Relaxed structures: Pt2Ni3Si4

In Pt2Ni3Si4, every Ni atom was replaced by Ti, Co or Pd. Each began in the structure of Pt2Ni3Si4, and the atoms and the lattice relaxed within its symmetry.

Pt2Ni3Si4 (P3m1), unstable to distortion according to a learned potential, relaxed in PBEsol (our DFT code):
{"group": "P3m1", "cell": {"a": 3.623, "c": 10.893}, "sites": [["Ni", "1a", 0, 0, 0.9771], ["Ni", "1b", "1/3", "2/3", 0.344], ["Ni", "1c", "2/3", "1/3", 0.6967], ["Pt", "1a", 0, 0, 0.2091], ["Pt", "1b", "1/3", "2/3", 0.5698], ["Si", "1a", 0, 0, 0.7639], ["Si", "1b", "1/3", "2/3", 0.0986], ["Si", "1c", "2/3", "1/3", 0.4367], ["Si", "1c", "2/3", "1/3", 0.904]]}

Pt2Ni3Si4 (P3m1), unstable to distortion according to a learned potential, relaxed in mBEEF (VASP):
{"group": "P3m1", "cell": {"a": 3.625, "c": 10.725}, "sites": [["Ni", "1a", 0, 0, 0.9774], ["Ni", "1b", "1/3", "2/3", 0.3436], ["Ni", "1c", "2/3", "1/3", 0.6946], ["Pt", "1a", 0, 0, 0.2101], ["Pt", "1b", "1/3", "2/3", 0.5713], ["Si", "1a", 0, 0, 0.7615], ["Si", "1b", "1/3", "2/3", 0.0999], ["Si", "1c", "2/3", "1/3", 0.4371], ["Si", "1c", "2/3", "1/3", 0.9045]]}

Pt2Ni3Si4 (P3m1), unstable to distortion according to a learned potential, relaxed in r2SCAN+rVV10 (our DFT code):
{"group": "P3m1", "cell": {"a": 3.614, "c": 10.961}, "sites": [["Ni", "1a", 0, 0, 0.9772], ["Ni", "1b", "1/3", "2/3", 0.344], ["Ni", "1c", "2/3", "1/3", 0.6975], ["Pt", "1a", 0, 0, 0.2078], ["Pt", "1b", "1/3", "2/3", 0.5689], ["Si", "1a", 0, 0, 0.7664], ["Si", "1b", "1/3", "2/3", 0.0974], ["Si", "1c", "2/3", "1/3", 0.4372], ["Si", "1c", "2/3", "1/3", 0.9035]]}

Pt2Ni3Si4 (P3m1), unstable to distortion according to a learned potential, relaxed in HISS (our DFT code) (doubtful: it relaxed to a cell whose proportions differ from the given one's by over 8%):
{"group": "P3m1", "cell": {"a": 3.476, "c": 11.686}, "sites": [["Ni", "1a", 0, 0, 0.9792], ["Ni", "1b", "1/3", "2/3", 0.3457], ["Ni", "1c", "2/3", "1/3", 0.7031], ["Pt", "1a", 0, 0, 0.2002], ["Pt", "1b", "1/3", "2/3", 0.5617], ["Si", "1a", 0, 0, 0.7763], ["Si", "1b", "1/3", "2/3", 0.0929], ["Si", "1c", "2/3", "1/3", 0.4419], ["Si", "1c", "2/3", "1/3", 0.899]]}

Pt2Ni3Si4 (P3m1), unstable to distortion according to a learned potential, relaxed in HSE06 (our DFT code) (doubtful: it relaxed to a cell whose proportions differ from the given one's by over 8%):
{"group": "P3m1", "cell": {"a": 3.504, "c": 11.66}, "sites": [["Ni", "1a", 0, 0, 0.9793], ["Ni", "1b", "1/3", "2/3", 0.3451], ["Ni", "1c", "2/3", "1/3", 0.7023], ["Pt", "1a", 0, 0, 0.2013], ["Pt", "1b", "1/3", "2/3", 0.562], ["Si", "1a", 0, 0, 0.7753], ["Si", "1b", "1/3", "2/3", 0.0942], ["Si", "1c", "2/3", "1/3", 0.4414], ["Si", "1c", "2/3", "1/3", 0.8992]]}

Pt2Ti3Si4 (P3m1), unstable to distortion according to a learned potential, relaxed in PBEsol (our DFT code):
{"group": "P3m1", "cell": {"a": 3.44, "c": 14.147}, "sites": [["Pt", "1a", 0, 0, 0.2075], ["Pt", "1b", "1/3", "2/3", 0.5477], ["Si", "1a", 0, 0, 0.7941], ["Si", "1b", "1/3", "2/3", 0.1127], ["Si", "1c", "2/3", "1/3", 0.4563], ["Si", "1c", "2/3", "1/3", 0.8798], ["Ti", "1a", 0, 0, 0.9915], ["Ti", "1b", "1/3", "2/3", 0.3319], ["Ti", "1c", "2/3", "1/3", 0.6784]]}

Pt2Ti3Si4 (P3m1), unstable to distortion according to a learned potential, relaxed in mBEEF (VASP):
{"group": "P3m1", "cell": {"a": 3.508, "c": 13.779}, "sites": [["Pt", "1a", 0, 0, 0.209], ["Pt", "1b", "1/3", "2/3", 0.5464], ["Si", "1a", 0, 0, 0.7943], ["Si", "1b", "1/3", "2/3", 0.1161], ["Si", "1c", "2/3", "1/3", 0.4575], ["Si", "1c", "2/3", "1/3", 0.8778], ["Ti", "1a", 0, 0, 0.994], ["Ti", "1b", "1/3", "2/3", 0.331], ["Ti", "1c", "2/3", "1/3", 0.6739]]}

Pt2Ti3Si4 (P3m1), unstable to distortion according to a learned potential, relaxed in r2SCAN+rVV10 (our DFT code):
{"group": "P3m1", "cell": {"a": 3.511, "c": 13.85}, "sites": [["Pt", "1a", 0, 0, 0.209], ["Pt", "1b", "1/3", "2/3", 0.5463], ["Si", "1a", 0, 0, 0.794], ["Si", "1b", "1/3", "2/3", 0.1146], ["Si", "1c", "2/3", "1/3", 0.457], ["Si", "1c", "2/3", "1/3", 0.8791], ["Ti", "1a", 0, 0, 0.9933], ["Ti", "1b", "1/3", "2/3", 0.3308], ["Ti", "1c", "2/3", "1/3", 0.6759]]}

Pt2Ti3Si4 (P3m1), unstable to distortion according to a learned potential, relaxed in HISS (our DFT code):
{"group": "P3m1", "cell": {"a": 3.501, "c": 13.774}, "sites": [["Pt", "1a", 0, 0, 0.2086], ["Pt", "1b", "1/3", "2/3", 0.5463], ["Si", "1a", 0, 0, 0.7934], ["Si", "1b", "1/3", "2/3", 0.1131], ["Si", "1c", "2/3", "1/3", 0.4571], ["Si", "1c", "2/3", "1/3", 0.8808], ["Ti", "1a", 0, 0, 0.9938], ["Ti", "1b", "1/3", "2/3", 0.3304], ["Ti", "1c", "2/3", "1/3", 0.6765]]}

Pt2Ti3Si4 (P3m1), unstable to distortion according to a learned potential, relaxed in HSE06 (our DFT code):
{"group": "P3m1", "cell": {"a": 3.498, "c": 13.883}, "sites": [["Pt", "1a", 0, 0, 0.209], ["Pt", "1b", "1/3", "2/3", 0.5467], ["Si", "1a", 0, 0, 0.7935], ["Si", "1b", "1/3", "2/3", 0.1133], ["Si", "1c", "2/3", "1/3", 0.4568], ["Si", "1c", "2/3", "1/3", 0.8804], ["Ti", "1a", 0, 0, 0.9934], ["Ti", "1b", "1/3", "2/3", 0.3305], ["Ti", "1c", "2/3", "1/3", 0.6764]]}

Pt2Co3Si4 (P3m1), unstable to distortion according to a learned potential, relaxed in PBEsol (our DFT code):
{"group": "P3m1", "cell": {"a": 3.684, "c": 10.326}, "sites": [["Co", "1a", 0, 0, 0.9871], ["Co", "1b", "1/3", "2/3", 0.3384], ["Co", "1c", "2/3", "1/3", 0.6914], ["Pt", "1a", 0, 0, 0.2244], ["Pt", "1b", "1/3", "2/3", 0.5736], ["Si", "1a", 0, 0, 0.7641], ["Si", "1b", "1/3", "2/3", 0.0851], ["Si", "1c", "2/3", "1/3", 0.4284], ["Si", "1c", "2/3", "1/3", 0.9075]]}

Pt2Co3Si4 (P3m1), unstable to distortion according to a learned potential, relaxed in mBEEF (VASP):
{"group": "P3m1", "cell": {"a": 3.69, "c": 10.119}, "sites": [["Co", "1a", 0, 0, 0.9884], ["Co", "1b", "1/3", "2/3", 0.338], ["Co", "1c", "2/3", "1/3", 0.6896], ["Pt", "1a", 0, 0, 0.2276], ["Pt", "1b", "1/3", "2/3", 0.5748], ["Si", "1a", 0, 0, 0.7619], ["Si", "1b", "1/3", "2/3", 0.0844], ["Si", "1c", "2/3", "1/3", 0.4266], ["Si", "1c", "2/3", "1/3", 0.9088]]}

Pt2Co3Si4 (P3m1), unstable to distortion according to a learned potential, relaxed in r2SCAN+rVV10 (our DFT code):
{"group": "P3m1", "cell": {"a": 3.685, "c": 10.327}, "sites": [["Co", "1a", 0, 0, 0.9878], ["Co", "1b", "1/3", "2/3", 0.3385], ["Co", "1c", "2/3", "1/3", 0.6923], ["Pt", "1a", 0, 0, 0.2246], ["Pt", "1b", "1/3", "2/3", 0.5737], ["Si", "1a", 0, 0, 0.7658], ["Si", "1b", "1/3", "2/3", 0.0819], ["Si", "1c", "2/3", "1/3", 0.4273], ["Si", "1c", "2/3", "1/3", 0.9081]]}

Pt2Co3Si4 (P3m1), unstable to distortion according to a learned potential, relaxed in HISS (our DFT code):
{"group": "P3m1", "cell": {"a": 3.613, "c": 10.562}, "sites": [["Co", "1a", 0, 0, 0.9868], ["Co", "1b", "1/3", "2/3", 0.341], ["Co", "1c", "2/3", "1/3", 0.6982], ["Pt", "1a", 0, 0, 0.2201], ["Pt", "1b", "1/3", "2/3", 0.5711], ["Si", "1a", 0, 0, 0.7687], ["Si", "1b", "1/3", "2/3", 0.0796], ["Si", "1c", "2/3", "1/3", 0.4283], ["Si", "1c", "2/3", "1/3", 0.9061]]}

Pt2Co3Si4 (P3m1), unstable to distortion according to a learned potential, relaxed in HSE06 (our DFT code):
{"group": "P3m1", "cell": {"a": 3.639, "c": 10.555}, "sites": [["Co", "1a", 0, 0, 0.9869], ["Co", "1b", "1/3", "2/3", 0.3408], ["Co", "1c", "2/3", "1/3", 0.697], ["Pt", "1a", 0, 0, 0.2205], ["Pt", "1b", "1/3", "2/3", 0.5717], ["Si", "1a", 0, 0, 0.7676], ["Si", "1b", "1/3", "2/3", 0.082], ["Si", "1c", "2/3", "1/3", 0.4273], ["Si", "1c", "2/3", "1/3", 0.9062]]}

Pt2Pd3Si4 (P3m1), unstable to distortion according to a learned potential, relaxed in PBEsol (our DFT code):
{"group": "P3m1", "cell": {"a": 3.601, "c": 12.702}, "sites": [["Pd", "1a", 0, 0, 0.9808], ["Pd", "1b", "1/3", "2/3", 0.3415], ["Pd", "1c", "2/3", "1/3", 0.6944], ["Pt", "1a", 0, 0, 0.1977], ["Pt", "1b", "1/3", "2/3", 0.5505], ["Si", "1a", 0, 0, 0.7786], ["Si", "1b", "1/3", "2/3", 0.1154], ["Si", "1c", "2/3", "1/3", 0.452], ["Si", "1c", "2/3", "1/3", 0.8894]]}

Pt2Pd3Si4 (P3m1), unstable to distortion according to a learned potential, relaxed in mBEEF (VASP):
{"group": "P3m1", "cell": {"a": 3.581, "c": 12.723}, "sites": [["Pd", "1a", 0, 0, 0.9813], ["Pd", "1b", "1/3", "2/3", 0.3417], ["Pd", "1c", "2/3", "1/3", 0.6937], ["Pt", "1a", 0, 0, 0.1966], ["Pt", "1b", "1/3", "2/3", 0.5492], ["Si", "1a", 0, 0, 0.7817], ["Si", "1b", "1/3", "2/3", 0.1156], ["Si", "1c", "2/3", "1/3", 0.4533], ["Si", "1c", "2/3", "1/3", 0.8869]]}

Pt2Pd3Si4 (P3m1), unstable to distortion according to a learned potential, relaxed in r2SCAN+rVV10 (our DFT code):
{"group": "P3m1", "cell": {"a": 3.6, "c": 12.794}, "sites": [["Pd", "1a", 0, 0, 0.9802], ["Pd", "1b", "1/3", "2/3", 0.3416], ["Pd", "1c", "2/3", "1/3", 0.6944], ["Pt", "1a", 0, 0, 0.1969], ["Pt", "1b", "1/3", "2/3", 0.5495], ["Si", "1a", 0, 0, 0.7806], ["Si", "1b", "1/3", "2/3", 0.1164], ["Si", "1c", "2/3", "1/3", 0.4531], ["Si", "1c", "2/3", "1/3", 0.8875]]}

Pt2Pd3Si4 (P3m1), unstable to distortion according to a learned potential, relaxed in HISS (our DFT code):
{"group": "P3m1", "cell": {"a": 3.506, "c": 13.292}, "sites": [["Pd", "1a", 0, 0, 0.9873], ["Pd", "1b", "1/3", "2/3", 0.3444], ["Pd", "1c", "2/3", "1/3", 0.6938], ["Pt", "1a", 0, 0, 0.1956], ["Pt", "1b", "1/3", "2/3", 0.5465], ["Si", "1a", 0, 0, 0.7862], ["Si", "1b", "1/3", "2/3", 0.1106], ["Si", "1c", "2/3", "1/3", 0.4521], ["Si", "1c", "2/3", "1/3", 0.8836]]}

Pt2Pd3Si4 (P3m1), unstable to distortion according to a learned potential, relaxed in HSE06 (our DFT code):
{"group": "P3m1", "cell": {"a": 3.541, "c": 13.164}, "sites": [["Pd", "1a", 0, 0, 0.9852], ["Pd", "1b", "1/3", "2/3", 0.3437], ["Pd", "1c", "2/3", "1/3", 0.6944], ["Pt", "1a", 0, 0, 0.196], ["Pt", "1b", "1/3", "2/3", 0.5475], ["Si", "1a", 0, 0, 0.7838], ["Si", "1b", "1/3", "2/3", 0.1118], ["Si", "1c", "2/3", "1/3", 0.452], ["Si", "1c", "2/3", "1/3", 0.8857]]}

Pt2Pd3Si4 (P3m1), held on the lattice of Pt2Ni3Si4, relaxed in r2SCAN (our DFT code):
{"group": "P3m1", "cell": {"a": 3.621, "c": 11.011}, "sites": [["Pd", "1a", 0, 0, 0.9765], ["Pd", "1b", "1/3", "2/3", 0.3394], ["Pd", "1c", "2/3", "1/3", 0.693], ["Pt", "1a", 0, 0, 0.2044], ["Pt", "1b", "1/3", "2/3", 0.5626], ["Si", "1a", 0, 0, 0.7673], ["Si", "1b", "1/3", "2/3", 0.1114], ["Si", "1c", "2/3", "1/3", 0.4465], ["Si", "1c", "2/3", "1/3", 0.8989]]}

Pt2Pd3Si4 (P3m1), held on the lattice of Pt2Ni3Si4, relaxed in PBEsol (our DFT code):
{"group": "P3m1", "cell": {"a": 3.623, "c": 10.893}, "sites": [["Pd", "1a", 0, 0, 0.9765], ["Pd", "1b", "1/3", "2/3", 0.3396], ["Pd", "1c", "2/3", "1/3", 0.693], ["Pt", "1a", 0, 0, 0.2057], ["Pt", "1b", "1/3", "2/3", 0.5642], ["Si", "1a", 0, 0, 0.765], ["Si", "1b", "1/3", "2/3", 0.1103], ["Si", "1c", "2/3", "1/3", 0.4449], ["Si", "1c", "2/3", "1/3", 0.9008]]}

Pt2Pd3Si4 (P3m1), held on the lattice of Pt2Ni3Si4, relaxed in mBEEF (VASP):
{"group": "P3m1", "cell": {"a": 3.625, "c": 10.728}, "sites": [["Pd", "1a", 0, 0, 0.9759], ["Pd", "1b", "1/3", "2/3", 0.3397], ["Pd", "1c", "2/3", "1/3", 0.6927], ["Pt", "1a", 0, 0, 0.2062], ["Pt", "1b", "1/3", "2/3", 0.5657], ["Si", "1a", 0, 0, 0.7622], ["Si", "1b", "1/3", "2/3", 0.1103], ["Si", "1c", "2/3", "1/3", 0.4449], ["Si", "1c", "2/3", "1/3", 0.9024]]}

Pt2Pd3Si4 (P3m1), held on the lattice of Pt2Ni3Si4, relaxed in r2SCAN+rVV10 (our DFT code):
{"group": "P3m1", "cell": {"a": 3.613, "c": 10.962}, "sites": [["Pd", "1a", 0, 0, 0.9767], ["Pd", "1b", "1/3", "2/3", 0.3394], ["Pd", "1c", "2/3", "1/3", 0.6929], ["Pt", "1a", 0, 0, 0.2049], ["Pt", "1b", "1/3", "2/3", 0.5629], ["Si", "1a", 0, 0, 0.767], ["Si", "1b", "1/3", "2/3", 0.1108], ["Si", "1c", "2/3", "1/3", 0.446], ["Si", "1c", "2/3", "1/3", 0.8993]]}

Pt2Pd3Si4 (P3m1), held on the lattice of Pt2Ni3Si4, relaxed in HISS (our DFT code) (doubtful: it relaxed to a cell whose proportions differ from the given one's by over 8%):
{"group": "P3m1", "cell": {"a": 3.477, "c": 11.685}, "sites": [["Pd", "1a", 0, 0, 0.981], ["Pd", "1b", "1/3", "2/3", 0.3403], ["Pd", "1c", "2/3", "1/3", 0.6947], ["Pt", "1a", 0, 0, 0.2003], ["Pt", "1b", "1/3", "2/3", 0.5553], ["Si", "1a", 0, 0, 0.7786], ["Si", "1b", "1/3", "2/3", 0.109], ["Si", "1c", "2/3", "1/3", 0.4489], ["Si", "1c", "2/3", "1/3", 0.892]]}

Pt2Pd3Si4 (P3m1), held on the lattice of Pt2Ni3Si4, relaxed in HSE06 (our DFT code) (doubtful: it relaxed to a cell whose proportions differ from the given one's by over 8%):
{"group": "P3m1", "cell": {"a": 3.504, "c": 11.66}, "sites": [["Pd", "1a", 0, 0, 0.9807], ["Pd", "1b", "1/3", "2/3", 0.34], ["Pd", "1c", "2/3", "1/3", 0.6946], ["Pt", "1a", 0, 0, 0.2009], ["Pt", "1b", "1/3", "2/3", 0.5558], ["Si", "1a", 0, 0, 0.7772], ["Si", "1b", "1/3", "2/3", 0.1096], ["Si", "1c", "2/3", "1/3", 0.4485], ["Si", "1c", "2/3", "1/3", 0.8928]]}
